Relaxed structures from a DFT study of interstitial Cr in C (Fd-3m)

They can include metastable forms and reference structures, such as a clean host or a free molecule. Learned potentials proposed many of the starting structures, and made any amorphous part.

A periodic cell (C128Cr, charge +1, net moment 1 μB), relaxed in DD-RSH-CAM:
129
Lattice="7.1195 -7.1195 0 7.1195 0 7.1195 0 -7.1195 7.1195" pbc="T T T"
C 3.104 -2.235 1.324
C 1.315 -0.447 1.326
C 6.686 -5.777 1.357
C 4.897 -3.992 1.352
C 7.546 -8.459 2.22
C 5.785 -6.672 2.233
C 4.003 -4.894 2.232
C 2.213 -3.12 2.226
C 2.989 -0.525 3.036
C 6.673 -7.562 3.117
C 4.897 -5.783 3.119
C 8.451 -5.787 3.122
C 3.114 -4.008 3.115
C 6.679 -4.005 3.119
C 4.901 -2.263 3.082
C 1.316 -2.233 3.113
C 7.576 -10.218 4.012
C 9.301 -8.48 3.994
C 5.785 -8.446 4.007
C 4.006 -6.672 4.007
C 7.56 -6.671 4.008
C 2.231 -4.891 4.009
C 5.785 -4.894 4.007
C 4.001 -3.127 3.996
C 4.779 -0.642 4.67
C 6.686 -9.322 4.902
C 4.897 -7.559 4.896
C 8.451 -7.557 4.892
C 3.121 -5.782 4.897
C 6.674 -5.782 4.897
C 1.361 -3.985 4.905
C 4.896 -4.007 4.892
C 8.441 -3.99 4.898
C 3.092 -2.246 4.885
C 6.684 -2.234 4.887
C 10.129 -5.672 5.005
C 11.099 -8.479 5.736
C 7.635 -11.966 5.833
C 5.798 -10.185 5.823
C 9.35 -10.231 5.785
C 4.004 -8.447 5.785
C 7.572 -8.441 5.789
C 2.231 -6.67 5.788
C 5.785 -6.672 5.785
C 9.33 -6.661 5.801
C 4.008 -4.894 5.785
C 7.556 -4.891 5.789
C 5.784 -3.116 5.779
C 6.694 -11.098 6.7
C 4.897 -9.327 6.688
C 8.466 -9.335 6.676
C 3.114 -7.564 6.671
C 6.679 -7.56 6.674
C 10.248 -7.555 6.657
C 1.361 -5.774 6.694
C 4.896 -5.787 6.672
C 8.441 -5.782 6.689
C 3.121 -4.004 6.675
C 6.669 -4.005 6.674
C 10.198 -3.942 6.736
C 4.893 -2.224 6.655
C 8.444 -2.216 6.674
C 6.699 -0.462 6.697
C 12.038 -5.756 6.806
C 7.575 -13.786 7.58
C 5.798 -11.976 7.613
C 9.35 -12.014 7.568
C 3.997 -10.214 7.585
C 7.579 -10.218 7.58
C 11.126 -10.237 7.561
C 2.213 -8.453 7.559
C 5.788 -8.459 7.554
C 12.892 -8.456 7.562
C 9.358 -8.45 7.561
C 4.001 -6.683 7.552
C 7.567 -6.671 7.566
C 11.126 -6.679 7.59
C 5.784 -4.9 7.563
C 9.326 -4.889 7.587
C 7.553 -3.115 7.564
C 4.901 -7.597 8.416
C 3.092 -5.795 8.433
C 6.684 -5.792 8.446
C 6.661 -2.229 8.45
C 8.467 -11.122 8.463
C 6.683 -9.34 8.458
C 10.246 -9.345 8.454
C 8.466 -7.561 8.452
C 12.016 -7.567 8.464
C 10.231 -5.782 8.467
C 4.893 -4.024 8.456
C 8.444 -4.005 8.463
C 9.301 -13.805 9.318
C 11.099 -12.063 9.319
C 5.788 -10.244 9.339
C 9.358 -10.238 9.349
C 12.893 -10.236 9.342
C 3.985 -8.5 9.299
C 7.582 -8.455 9.344
C 11.127 -8.452 9.346
C 5.814 -6.715 9.286
C 9.347 -6.673 9.349
C 7.565 -4.901 9.345
C 7.572 -12.009 9.358
C 4.776 -6.013 10.037
C 10.248 -11.141 10.243
C 8.466 -9.346 10.237
C 12.016 -9.334 10.231
C 6.69 -7.571 10.227
C 10.239 -7.561 10.237
C 8.464 -5.781 10.236
C 6.7 -3.981 10.218
C 4.04 -7 10.8
C 9.329 -11.996 11.138
C 7.567 -10.233 11.127
C 11.126 -10.207 11.12
C 5.815 -8.512 11.084
C 9.347 -8.45 11.126
C 7.589 -6.667 11.131
C 13.069 -11.844 11.218
Cr 11.997 -12.983 11.93
C 12.039 -10.991 12.043
C 10.231 -9.331 12.017
C 8.464 -7.562 12.017
C 6.831 -5.718 12.081
C 9.325 -10.212 12.91
C 7.565 -8.453 12.898
C 11.019 -11.902 13.017
C 13.067 -13.702 13.068

A periodic cell (C128Cr), relaxed in DD-RSH-CAM:
129
Lattice="7.1195 -7.1195 0 7.1195 0 7.1195 0 -7.1195 7.1195" pbc="T T T"
C 4.9 -3.994 1.348
C 3.109 -2.236 1.326
C 1.325 -0.449 1.331
C 6.694 -5.774 1.36
C 7.551 -8.461 2.223
C 5.788 -6.674 2.233
C 4.006 -4.894 2.228
C 2.216 -3.122 2.227
C 3.01 -0.511 3.047
C 6.674 -7.563 3.118
C 4.898 -5.784 3.117
C 8.446 -5.783 3.11
C 3.115 -4.009 3.114
C 6.678 -4.004 3.116
C 4.903 -2.258 3.086
C 1.319 -2.234 3.117
C 7.571 -10.224 4.012
C 9.308 -8.475 3.996
C 5.784 -8.447 4.006
C 4.006 -6.672 4.006
C 7.56 -6.671 4.005
C 2.229 -4.892 4.009
C 5.785 -4.895 4.005
C 4.003 -3.126 3.996
C 4.798 -0.619 4.681
C 6.681 -9.327 4.903
C 4.896 -7.56 4.895
C 8.452 -7.555 4.893
C 3.12 -5.783 4.896
C 6.673 -5.782 4.895
C 1.357 -3.989 4.906
C 4.896 -4.007 4.891
C 8.432 -3.986 4.887
C 3.097 -2.243 4.886
C 6.683 -2.234 4.886
C 10.08 -5.628 4.992
C 11.107 -8.473 5.733
C 7.624 -11.975 5.826
C 5.784 -10.19 5.816
C 9.349 -10.231 5.782
C 4.002 -8.447 5.785
C 7.569 -8.441 5.786
C 2.231 -6.671 5.788
C 5.785 -6.673 5.784
C 9.322 -6.646 5.797
C 4.008 -4.895 5.784
C 7.555 -4.89 5.786
C 5.785 -3.117 5.778
C 10.257 -7.546 6.65
C 6.688 -11.101 6.696
C 4.896 -9.328 6.687
C 8.466 -9.333 6.672
C 3.115 -7.564 6.672
C 6.679 -7.56 6.674
C 1.361 -5.775 6.694
C 4.896 -5.787 6.672
C 8.439 -5.783 6.69
C 3.121 -4.005 6.674
C 6.67 -4.006 6.674
C 10.207 -3.949 6.734
C 4.896 -2.224 6.655
C 8.448 -2.222 6.672
C 6.719 -0.487 6.699
C 12.15 -5.841 6.839
C 7.585 -13.796 7.584
C 5.803 -11.979 7.614
C 9.352 -12.015 7.567
C 4.002 -10.219 7.582
C 7.576 -10.218 7.573
C 11.127 -10.237 7.559
C 2.218 -8.457 7.56
C 5.786 -8.459 7.555
C 12.901 -8.467 7.566
C 9.361 -8.444 7.553
C 4.004 -6.683 7.554
C 7.565 -6.67 7.567
C 11.152 -6.688 7.59
C 5.785 -4.901 7.564
C 9.333 -4.892 7.583
C 7.557 -3.12 7.566
C 10.245 -9.342 8.448
C 4.903 -7.594 8.421
C 8.468 -7.56 8.449
C 3.098 -5.794 8.438
C 6.683 -5.794 8.447
C 8.464 -11.122 8.458
C 6.683 -9.34 8.456
C 12.018 -7.578 8.47
C 10.244 -5.784 8.459
C 4.894 -4.023 8.456
C 8.447 -4.01 8.464
C 6.666 -2.235 8.454
C 9.309 -13.805 9.323
C 11.106 -12.061 9.325
C 5.787 -10.243 9.338
C 9.355 -10.235 9.341
C 12.894 -10.24 9.344
C 3.987 -8.495 9.305
C 7.581 -8.453 9.342
C 11.129 -8.454 9.344
C 5.813 -6.712 9.293
C 9.35 -6.673 9.346
C 7.562 -4.904 9.349
C 7.57 -12.012 9.354
C 4.806 -5.991 10.066
C 10.24 -11.135 10.232
C 8.464 -9.344 10.233
C 12.011 -9.331 10.226
C 6.689 -7.572 10.229
C 10.24 -7.561 10.234
C 8.461 -5.784 10.24
C 6.691 -3.991 10.228
C 4.051 -6.967 10.836
C 9.306 -11.994 11.11
C 7.561 -10.229 11.124
C 11.117 -10.193 11.104
C 5.813 -8.506 11.088
C 9.344 -8.447 11.124
C 7.581 -6.671 11.14
C 13.017 -11.857 11.215
Cr 11.968 -12.966 11.995
C 12.012 -10.975 12.021
C 10.226 -9.326 12.011
C 8.463 -7.565 12.018
C 6.809 -5.744 12.096
C 10.919 -11.86 12.895
C 9.323 -10.21 12.908
C 7.571 -8.465 12.901
C 13.081 -13.708 13.133

A periodic cell (C128Cr, charge -1, net moment 1 μB), relaxed in DD-RSH-CAM:
129
Lattice="7.1195 -7.1195 0 7.1195 0 7.1195 0 -7.1195 7.1195" pbc="T T T"
C 3.101 -2.243 1.317
C 1.316 -0.443 1.328
C 6.687 -5.77 1.359
C 4.899 -3.987 1.355
C 7.547 -8.457 2.222
C 5.787 -6.668 2.234
C 4.003 -4.891 2.232
C 2.21 -3.122 2.226
C 2.992 -0.541 3.019
C 6.675 -7.56 3.119
C 4.896 -5.781 3.12
C 8.463 -5.786 3.126
C 3.111 -4.011 3.116
C 6.684 -4.005 3.119
C 4.906 -2.273 3.072
C 1.316 -2.232 3.117
C 7.576 -10.215 4.007
C 9.304 -8.48 3.987
C 5.787 -8.445 4.01
C 4.005 -6.672 4.008
C 7.566 -6.669 4.009
C 2.224 -4.892 4.01
C 5.788 -4.894 4.007
C 4.002 -3.129 3.992
C 4.787 -0.656 4.624
C 6.687 -9.32 4.908
C 4.896 -7.559 4.898
C 8.462 -7.553 4.892
C 3.117 -5.782 4.896
C 6.677 -5.781 4.898
C 1.354 -3.986 4.907
C 4.895 -4.008 4.891
C 8.444 -3.986 4.896
C 3.095 -2.245 4.882
C 6.682 -2.233 4.881
C 10.127 -5.636 5.042
C 11.111 -8.474 5.718
C 7.617 -11.975 5.823
C 5.792 -10.177 5.833
C 9.35 -10.232 5.782
C 4.003 -8.447 5.788
C 7.577 -8.437 5.785
C 2.224 -6.669 5.787
C 5.788 -6.672 5.785
C 9.337 -6.646 5.801
C 4.007 -4.895 5.784
C 7.561 -4.889 5.79
C 5.785 -3.115 5.777
C 10.26 -7.546 6.648
C 6.69 -11.093 6.705
C 4.899 -9.323 6.692
C 8.471 -9.332 6.675
C 3.111 -7.563 6.668
C 6.684 -7.56 6.674
C 1.354 -5.772 6.693
C 4.896 -5.788 6.671
C 8.444 -5.783 6.693
C 3.122 -4.004 6.675
C 6.668 -4.005 6.675
C 10.211 -3.94 6.739
C 4.896 -2.217 6.65
C 8.437 -2.211 6.671
C 6.69 -0.438 6.701
C 12.056 -5.741 6.806
C 7.575 -13.791 7.583
C 5.792 -11.965 7.621
C 9.35 -12.017 7.567
C 3.997 -10.213 7.585
C 7.584 -10.22 7.578
C 11.132 -10.237 7.562
C 2.21 -8.453 7.557
C 5.789 -8.462 7.55
C 9.368 -8.444 7.555
C 12.895 -8.449 7.561
C 4.002 -6.686 7.55
C 7.569 -6.668 7.567
C 11.136 -6.668 7.587
C 5.785 -4.902 7.565
C 9.327 -4.882 7.59
C 7.55 -3.113 7.566
C 4.906 -7.607 8.406
C 8.471 -7.563 8.449
C 3.095 -5.797 8.434
C 6.682 -5.798 8.446
C 8.471 -11.124 8.466
C 6.688 -9.343 8.455
C 10.249 -9.344 8.454
C 12.016 -7.563 8.465
C 10.232 -5.78 8.466
C 4.895 -4.029 8.462
C 8.437 -4.007 8.468
C 6.658 -2.227 8.453
C 9.304 -13.811 9.319
C 11.111 -12.081 9.325
C 5.789 -10.248 9.336
C 12.895 -10.238 9.35
C 3.978 -8.513 9.285
C 7.586 -8.458 9.341
C 11.129 -8.451 9.348
C 5.813 -6.731 9.271
C 9.345 -6.671 9.349
C 7.577 -12.013 9.362
C 9.368 -10.243 9.354
C 7.552 -4.9 9.354
C 4.786 -6.057 10.024
C 8.47 -9.349 10.236
C 12.015 -9.334 10.236
C 6.689 -7.581 10.217
C 10.237 -7.561 10.238
C 8.454 -5.784 10.239
C 6.69 -3.978 10.242
C 10.26 -11.15 10.252
C 4.042 -7.027 10.772
C 7.569 -10.231 11.13
C 11.135 -10.212 11.13
C 5.814 -8.528 11.067
C 9.344 -8.45 11.128
C 7.568 -6.665 11.133
C 9.336 -11.997 11.151
C 13.047 -11.797 11.265
Cr 11.963 -13.037 11.881
C 10.232 -9.332 12.018
C 8.454 -7.559 12.015
C 12.054 -10.992 12.058
C 6.796 -5.724 12.073
C 9.327 -10.208 12.916
C 7.552 -8.445 12.898
C 11.011 -11.905 13.011
C 13.043 -13.653 13.121

A periodic cell (C128Cr, charge -2), relaxed in DD-RSH-CAM:
129
Lattice="7.1195 -7.1195 0 7.1195 0 7.1195 0 -7.1195 7.1195" pbc="T T T"
C 4.908 -4.002 1.331
C 3.123 -2.238 1.32
C 1.353 -0.455 1.347
C 6.709 -5.775 1.367
C 7.565 -8.466 2.228
C 5.794 -6.676 2.231
C 4.012 -4.894 2.216
C 2.227 -3.125 2.219
C 6.675 -7.568 3.116
C 4.899 -5.785 3.112
C 8.433 -5.789 3.093
C 3.119 -4.013 3.11
C 6.671 -4.002 3.11
C 1.326 -2.246 3.117
C 4.891 -2.242 3.088
C 3.047 -0.477 3.068
C 7.572 -10.233 4.006
C 5.78 -8.451 4.001
C 9.307 -8.487 3.99
C 4.006 -6.672 4.003
C 7.555 -6.679 4
C 2.228 -4.895 4.008
C 5.782 -4.894 4.003
C 3.998 -3.123 3.997
C 10.871 -6.898 4.067
C 4.726 -0.587 4.772
C 6.676 -9.341 4.894
C 4.895 -7.562 4.894
C 8.437 -7.576 4.895
C 3.121 -5.786 4.897
C 6.672 -5.786 4.892
C 10.094 -5.804 4.868
C 1.349 -4.001 4.905
C 4.893 -4.006 4.89
C 8.437 -4.002 4.883
C 3.096 -2.247 4.898
C 6.658 -2.221 4.891
C 7.627 -11.991 5.824
C 5.778 -10.225 5.77
C 9.342 -10.238 5.782
C 4.002 -8.451 5.782
C 7.556 -8.454 5.782
C 11.108 -8.484 5.787
C 2.239 -6.677 5.794
C 5.782 -6.673 5.784
C 9.308 -6.676 5.796
C 4.006 -4.894 5.784
C 7.556 -4.895 5.782
C 5.778 -3.116 5.781
C 10.209 -3.989 6.648
C 6.691 -11.112 6.681
C 4.895 -9.341 6.674
C 8.46 -9.334 6.674
C 3.124 -7.567 6.676
C 6.673 -7.562 6.676
C 10.256 -7.55 6.668
C 1.38 -5.778 6.711
C 4.895 -5.784 6.674
C 8.442 -5.788 6.682
C 3.118 -4.004 6.676
C 6.673 -4.006 6.67
C 4.894 -2.231 6.675
C 8.457 -2.234 6.668
C 6.753 -0.553 6.745
C 12.27 -5.881 6.831
C 7.613 -13.82 7.609
C 5.831 -11.991 7.611
C 9.36 -12.016 7.579
C 4.006 -10.243 7.554
C 7.567 -10.216 7.565
C 11.125 -10.229 7.555
C 2.23 -8.465 7.561
C 12.918 -8.489 7.582
C 5.779 -8.447 7.567
C 9.351 -8.438 7.562
C 4.005 -6.674 7.567
C 7.562 -6.666 7.564
C 11.191 -6.682 7.567
C 5.783 -4.891 7.559
C 9.35 -4.899 7.551
C 7.569 -3.126 7.564
C 10.236 -9.336 8.449
C 6.686 -5.784 8.445
C 10.262 -5.783 8.436
C 4.885 -3.99 8.434
C 8.467 -4.018 8.449
C 8.456 -11.118 8.455
C 6.674 -9.333 8.458
C 4.896 -7.555 8.458
C 8.455 -7.555 8.457
C 12.027 -7.581 8.465
C 3.112 -5.786 8.452
C 6.676 -2.237 8.456
C 9.327 -13.805 9.331
C 11.1 -12.007 9.312
C 5.776 -10.236 9.334
C 9.334 -10.225 9.339
C 12.908 -10.214 9.325
C 3.992 -8.466 9.32
C 11.129 -8.446 9.339
C 9.351 -6.667 9.341
C 5.793 -6.641 9.333
C 7.574 -4.896 9.343
C 7.568 -12.016 9.352
C 7.554 -8.437 9.354
C 4.967 -5.652 10.107
C 10.216 -11.122 10.218
C 8.446 -9.336 10.235
C 12.004 -9.321 10.214
C 10.237 -7.559 10.23
C 8.457 -5.786 10.249
C 6.71 -3.964 10.213
C 6.655 -7.541 10.259
C 12.809 -11.814 10.918
C 9.296 -12.03 11.084
C 7.546 -10.229 11.122
C 11.088 -10.179 11.092
C 5.738 -8.464 11.101
C 9.344 -8.451 11.126
C 7.59 -6.693 11.179
C 11.987 -10.988 11.94
C 10.218 -9.327 12.005
C 8.477 -7.586 12.021
Cr 12.119 -12.952 12.058
C 6.876 -5.895 12.24
C 10.868 -11.857 12.733
C 9.321 -10.218 12.902
C 7.581 -8.49 12.913
C 13.221 -13.756 13.196

A periodic cell (C128Cr, charge -4), relaxed in DD-RSH-CAM:
129
Lattice="7.1195 -7.1195 0 7.1195 0 7.1195 0 -7.1195 7.1195" pbc="T T T"
C 6.697 -5.779 1.349
C 4.903 -4.01 1.326
C 3.136 -2.229 1.318
C 1.354 -0.436 1.334
C 7.575 -8.447 2.217
C 5.786 -6.677 2.229
C 4.006 -4.894 2.221
C 2.238 -3.11 2.21
C 6.677 -7.561 3.113
C 4.899 -5.785 3.113
C 8.441 -5.786 3.102
C 3.127 -4.003 3.107
C 6.673 -4.006 3.11
C 1.354 -2.219 3.106
C 4.895 -2.23 3.101
C 3.071 -0.469 3.134
C 7.609 -10.192 3.973
C 9.32 -8.477 3.998
C 5.789 -8.449 4.002
C 4.006 -6.675 4.004
C 7.555 -6.679 4.001
C 2.237 -4.89 3.997
C 5.782 -4.894 4.003
C 4 -3.118 4
C 10.876 -6.923 4.159
C 6.698 -9.327 4.891
C 4.897 -7.565 4.894
C 8.425 -7.587 4.898
C 3.12 -5.785 4.892
C 6.672 -5.785 4.892
C 10.047 -5.799 4.947
C 1.362 -3.984 4.89
C 4.895 -4.005 4.891
C 8.441 -4.001 4.887
C 3.1 -2.251 4.899
C 6.667 -2.219 4.889
C 4.801 -0.589 4.888
C 7.584 -11.987 5.749
C 5.812 -10.226 5.752
C 9.349 -10.239 5.779
C 4.006 -8.461 5.783
C 7.558 -8.455 5.779
C 11.097 -8.515 5.81
C 2.225 -6.674 5.783
C 5.782 -6.676 5.785
C 9.266 -6.708 5.808
C 4.005 -4.896 5.784
C 7.553 -4.894 5.785
C 5.78 -3.117 5.782
C 12.797 -6.886 6.089
C 6.681 -11.132 6.659
C 4.9 -9.358 6.662
C 8.456 -9.346 6.675
C 3.121 -7.564 6.672
C 6.672 -7.567 6.677
C 10.224 -7.566 6.684
C 1.336 -5.783 6.665
C 4.896 -5.785 6.675
C 8.425 -5.792 6.692
C 3.118 -4.009 6.678
C 6.675 -4.001 6.666
C 10.179 -4.007 6.683
C 4.889 -2.247 6.691
C 8.45 -2.21 6.657
C 6.696 -0.504 6.71
C 12.138 -5.933 6.874
C 7.583 -13.801 7.569
C 5.805 -12.032 7.583
C 9.349 -12.021 7.569
C 4.005 -10.247 7.553
C 7.565 -10.239 7.561
C 11.131 -10.241 7.566
C 2.23 -8.453 7.557
C 5.778 -8.456 7.566
C 9.341 -8.456 7.571
C 12.913 -8.48 7.587
C 4.007 -6.675 7.572
C 7.556 -6.669 7.564
C 11.108 -6.681 7.616
C 5.788 -4.892 7.557
C 9.323 -4.891 7.578
C 7.57 -3.105 7.553
C 6.694 -5.782 8.436
C 4.903 -3.988 8.44
C 8.471 -4.001 8.435
C 6.679 -2.216 8.446
C 8.46 -11.128 8.459
C 10.239 -9.35 8.46
C 6.674 -9.346 8.454
C 4.901 -7.554 8.465
C 8.452 -7.563 8.458
C 12.006 -7.579 8.479
C 3.136 -5.787 8.472
C 10.227 -5.784 8.465
C 9.345 -13.798 9.349
C 7.568 -12.023 9.348
C 5.774 -10.24 9.337
C 12.937 -10.197 9.306
C 4 -8.459 9.331
C 9.349 -6.666 9.341
C 5.808 -6.636 9.341
C 7.608 -4.863 9.3
C 11.172 -12.001 9.351
C 9.354 -10.243 9.355
C 11.131 -8.457 9.353
C 7.558 -8.449 9.351
C 5.094 -5.614 10.147
C 6.791 -3.892 10.124
C 10.259 -11.142 10.248
C 8.454 -9.346 10.239
C 12.02 -9.33 10.219
C 10.235 -7.565 10.236
C 6.666 -7.54 10.244
C 8.479 -5.778 10.21
C 13.102 -11.821 10.945
C 9.312 -12.032 11.11
C 7.55 -10.233 11.127
C 11.162 -10.233 11.113
C 5.762 -8.45 11.124
C 9.344 -8.453 11.129
C 7.571 -6.631 11.104
C 12.206 -11.017 11.849
C 6.797 -5.594 11.841
C 10.243 -9.353 12.017
C 8.445 -7.55 12.011
Cr 12.014 -12.911 12.099
C 10.732 -12.031 12.915
C 9.322 -10.215 12.908
C 7.561 -8.455 12.903

A periodic cell (C128Cr, charge -3, net moment 1 μB), relaxed in DD-RSH-CAM:
129
Lattice="7.1195 -7.1195 0 7.1195 0 7.1195 0 -7.1195 7.1195" pbc="T T T"
C 4.908 -4.006 1.328
C 3.126 -2.237 1.321
C 6.711 -5.775 1.367
C 1.361 -0.453 1.354
C 7.567 -8.465 2.227
C 5.795 -6.675 2.23
C 4.011 -4.895 2.216
C 2.226 -3.124 2.219
C 6.677 -7.566 3.116
C 4.899 -5.786 3.111
C 8.438 -5.787 3.097
C 3.117 -4.013 3.11
C 6.671 -4.003 3.112
C 1.324 -2.248 3.118
C 4.891 -2.246 3.086
C 3.049 -0.476 3.076
C 7.567 -10.233 4.003
C 9.305 -8.49 3.99
C 5.781 -8.449 3.998
C 4.005 -6.67 4.002
C 7.558 -6.677 4.002
C 2.225 -4.897 4.007
C 5.781 -4.895 4.003
C 3.996 -3.126 3.998
C 10.85 -6.915 4.096
C 4.708 -0.615 4.772
C 6.671 -9.345 4.891
C 4.895 -7.562 4.892
C 8.44 -7.574 4.895
C 3.118 -5.786 4.897
C 6.673 -5.784 4.893
C 10.109 -5.8 4.871
C 1.341 -4.006 4.903
C 4.894 -4.006 4.892
C 8.439 -4.001 4.887
C 3.09 -2.255 4.9
C 6.658 -2.221 4.891
C 7.621 -12.001 5.821
C 5.765 -10.23 5.761
C 9.336 -10.245 5.78
C 7.553 -8.454 5.781
C 11.102 -8.496 5.791
C 4 -8.448 5.782
C 2.238 -6.678 5.796
C 5.781 -6.673 5.783
C 9.315 -6.669 5.797
C 4.005 -4.895 5.784
C 7.558 -4.894 5.784
C 5.78 -3.115 5.782
C 10.217 -3.994 6.644
C 6.682 -11.118 6.673
C 4.893 -9.342 6.671
C 8.456 -9.338 6.671
C 3.124 -7.565 6.679
C 6.673 -7.561 6.675
C 10.254 -7.553 6.669
C 1.38 -5.777 6.713
C 4.897 -5.782 6.675
C 8.446 -5.786 6.684
C 3.118 -4.005 6.676
C 6.675 -4.006 6.67
C 4.892 -2.234 6.677
C 8.458 -2.234 6.668
C 12.267 -5.898 6.833
C 6.763 -0.558 6.755
C 7.619 -13.823 7.615
C 5.828 -11.999 7.607
C 9.362 -12.017 7.581
C 4.005 -10.244 7.554
C 7.561 -10.22 7.562
C 11.126 -10.23 7.557
C 2.23 -8.465 7.563
C 12.92 -8.488 7.581
C 5.778 -8.446 7.566
C 9.348 -8.44 7.561
C 4.006 -6.671 7.569
C 7.565 -6.665 7.562
C 11.187 -6.683 7.566
C 5.786 -4.889 7.559
C 9.354 -4.896 7.552
C 7.57 -3.122 7.563
C 10.234 -9.336 8.448
C 6.693 -5.783 8.443
C 10.262 -5.784 8.436
C 4.889 -3.989 8.434
C 8.469 -4.017 8.447
C 8.454 -11.119 8.453
C 6.671 -9.335 8.456
C 4.898 -7.551 8.461
C 8.455 -7.556 8.456
C 12.025 -7.579 8.462
C 3.116 -5.782 8.457
C 6.677 -2.231 8.451
C 9.333 -13.803 9.337
C 11.109 -12.006 9.317
C 5.775 -10.24 9.332
C 9.332 -10.226 9.338
C 12.918 -10.206 9.318
C 3.994 -8.465 9.321
C 11.13 -8.443 9.335
C 9.35 -6.665 9.341
C 5.8 -6.632 9.336
C 7.577 -4.891 9.344
C 7.57 -12.016 9.354
C 7.553 -8.44 9.351
C 4.996 -5.633 10.103
C 10.218 -11.115 10.219
C 8.445 -9.334 10.234
C 12.006 -9.314 10.207
C 10.236 -7.559 10.229
C 8.454 -5.788 10.249
C 6.7 -3.953 10.211
C 6.655 -7.542 10.259
C 12.784 -11.766 10.897
C 9.306 -12.026 11.092
C 7.548 -10.229 11.123
C 11.083 -10.156 11.083
C 5.734 -8.468 11.1
C 9.342 -8.448 11.128
C 7.588 -6.695 11.179
C 11.945 -10.986 11.927
C 10.215 -9.319 12.003
C 8.475 -7.585 12.019
Cr 12.137 -13.003 12.059
C 6.88 -5.915 12.244
C 10.884 -11.812 12.703
C 9.324 -10.219 12.905
C 7.582 -8.491 12.916
C 13.231 -13.768 13.213

A periodic cell (C128Cr, charge -2, net moment 2 μB), relaxed in DD-RSH-CAM:
129
Lattice="7.1195 -7.1195 0 7.1195 0 7.1195 0 -7.1195 7.1195" pbc="T T T"
C 4.906 -4.006 1.332
C 3.125 -2.239 1.32
C 6.712 -5.778 1.369
C 1.361 -0.453 1.353
C 7.568 -8.463 2.228
C 5.794 -6.676 2.231
C 4.01 -4.897 2.219
C 2.227 -3.124 2.22
C 6.677 -7.566 3.116
C 4.9 -5.786 3.113
C 8.438 -5.784 3.097
C 3.117 -4.014 3.111
C 6.671 -4.002 3.112
C 1.328 -2.241 3.118
C 4.891 -2.245 3.093
C 3.056 -0.475 3.064
C 7.569 -10.231 4.004
C 9.311 -8.483 3.993
C 5.78 -8.448 3.998
C 10.919 -6.889 4.045
C 4.004 -6.67 4.002
C 7.557 -6.676 4.002
C 2.225 -4.897 4.007
C 5.781 -4.894 4.004
C 3.996 -3.127 4
C 4.71 -0.621 4.787
C 6.67 -9.343 4.889
C 4.894 -7.561 4.891
C 8.439 -7.573 4.895
C 3.118 -5.786 4.897
C 6.672 -5.784 4.893
C 10.102 -5.785 4.872
C 1.342 -4.004 4.902
C 4.893 -4.007 4.893
C 8.438 -4 4.884
C 3.089 -2.256 4.902
C 6.661 -2.224 4.895
C 7.622 -11.995 5.821
C 5.767 -10.228 5.763
C 9.333 -10.243 5.78
C 7.553 -8.455 5.782
C 11.096 -8.501 5.795
C 4 -8.448 5.779
C 2.237 -6.677 5.795
C 5.781 -6.672 5.782
C 9.313 -6.669 5.796
C 4.004 -4.895 5.784
C 7.558 -4.894 5.782
C 5.779 -3.117 5.784
C 6.681 -11.117 6.675
C 4.893 -9.342 6.667
C 8.454 -9.337 6.673
C 3.124 -7.565 6.677
C 6.672 -7.56 6.674
C 10.25 -7.555 6.671
C 1.378 -5.777 6.71
C 4.896 -5.782 6.673
C 8.446 -5.788 6.681
C 3.115 -4.003 6.674
C 6.674 -4.007 6.67
C 10.219 -3.994 6.654
C 4.893 -2.234 6.677
C 8.464 -2.241 6.669
C 12.266 -5.907 6.845
C 6.768 -0.562 6.76
C 7.621 -13.823 7.617
C 5.827 -12 7.609
C 9.358 -12.014 7.576
C 4.009 -10.245 7.551
C 7.558 -10.218 7.562
C 11.123 -10.228 7.555
C 2.232 -8.465 7.563
C 12.922 -8.49 7.583
C 5.779 -8.447 7.564
C 9.344 -8.439 7.563
C 4.005 -6.67 7.566
C 7.563 -6.666 7.563
C 11.184 -6.69 7.572
C 5.783 -4.889 7.559
C 9.353 -4.899 7.555
C 7.57 -3.125 7.563
C 10.233 -9.335 8.447
C 3.11 -5.78 8.449
C 6.689 -5.781 8.444
C 10.26 -5.787 8.439
C 4.886 -3.986 8.431
C 8.467 -4.017 8.45
C 8.451 -11.117 8.451
C 6.67 -9.333 8.458
C 4.896 -7.552 8.457
C 8.452 -7.554 8.459
C 12.025 -7.583 8.465
C 6.679 -2.232 8.453
C 9.334 -13.8 9.333
C 11.095 -11.997 9.305
C 5.775 -10.238 9.335
C 9.327 -10.221 9.334
C 12.916 -10.206 9.317
C 3.996 -8.465 9.323
C 11.128 -8.444 9.336
C 9.348 -6.667 9.344
C 5.792 -6.632 9.335
C 7.574 -4.89 9.344
C 7.569 -12.014 9.353
C 7.549 -8.435 9.356
C 4.968 -5.628 10.096
C 10.212 -11.11 10.211
C 8.442 -9.332 10.235
C 12.006 -9.315 10.208
C 10.235 -7.559 10.23
C 6.704 -3.953 10.204
C 6.652 -7.54 10.263
C 8.452 -5.786 10.251
C 12.789 -11.783 10.887
C 9.3 -12.021 11.086
C 7.548 -10.228 11.123
C 11.085 -10.161 11.079
C 5.739 -8.476 11.108
C 9.341 -8.448 11.127
C 7.589 -6.693 11.181
C 11.947 -10.996 11.925
C 10.216 -9.32 12
C 8.475 -7.586 12.022
Cr 12.133 -13.015 12.069
C 6.875 -5.908 12.246
C 10.914 -11.841 12.73
C 9.327 -10.222 12.901
C 7.587 -8.495 12.917
C 13.245 -13.764 13.226
